Relaxed structures: TiTa

In TiTa, every Ti atom was replaced by Zr or Hf. Each began in the structure of TiTa, and the atoms and the lattice relaxed within its symmetry.

HfTa (Cmmm), unstable to distortion according to a learned potential, relaxed in PBEsol:
{"group": "Cmmm", "cell": {"a": 3.348, "b": 4.766, "c": 4.816}, "sites": [["Hf", "2c", 0, 0.5, 0.5], ["Ta", "2a", 0, 0, 0]]}

HfTa (Cmmm), held on the lattice of TiTa, relaxed in PBEsol:
{"group": "Cmmm", "cell": {"a": 3.229, "b": 4.592, "c": 4.595}, "sites": [["Hf", "2c", 0, 0.5, 0.5], ["Ta", "2a", 0, 0, 0]]}
